Crystal record: Sc4Te2Se (R-3m)

This crystal was derived from Bi4Te2Se (R-3m; itself made from Bi4Te3 by substitution) by replacing Bi by Sc.

PBEsol: plane-wave DFT (VASP), gave the structure
PET-MAD-S 1.6: machine-learned potential, relaxed for itself
r2SCAN: meta-GGA DFT (VASP), at the PBEsol geometry

Computing times, on virtual CPUs of a shared server
Method | k-points | One run
PBEsol (VASP) | 8×8×8 | 4.8 min on 1 CPU
r2SCAN (VASP) | 8×8×8 | 11 min on 2 CPUs
PET-MAD-S 1.6 | n/a | under 1 s on 1 CPU
One run is the wall time to compute the 7-atom cell from scratch, at fixed geometry with those k-points, plus any analysis of its bands, orbitals and charges, which differs between methods.

The density of states is a broadened average over interpolated bands, and can be 20% or more from the value at the Fermi level itself.

Property | Method and value
Formation energy (eV/atom) | PBEsol gives −1.080, PET-MAD-S 1.6 gives −1.198
Volume per atom (Å³) | PBEsol gives 23.51, PET-MAD-S 1.6 gives 24.51
Bulk modulus (GPa) | PET-MAD-S 1.6 gives 69
Density of states at E_F (states/eV per atom) | PBEsol gives 0.99, r2SCAN gives 0.90

It has no band gap in PBEsol, and the states at the Fermi level are mainly Sc d.

At 0 K, PET-MAD-S 1.6 finds no imaginary vibration in a supercell of 28 atoms.

The crystal is trigonal (R-3m). Its primitive cell in POSCAR format:
Sc4Te2Se
1.0
1.9117 3.3111 0
-1.9117 3.3111 0
0 -2.2074 12.9993
Se Te Sc
1 2 4
Direct
0 0 0
0.5798 0.5798 0.7394
0.4202 0.4202 0.2606
0.2944 0.2944 0.8832
0.7056 0.7056 0.1168
0.136 0.136 0.4081
0.864 0.864 0.5919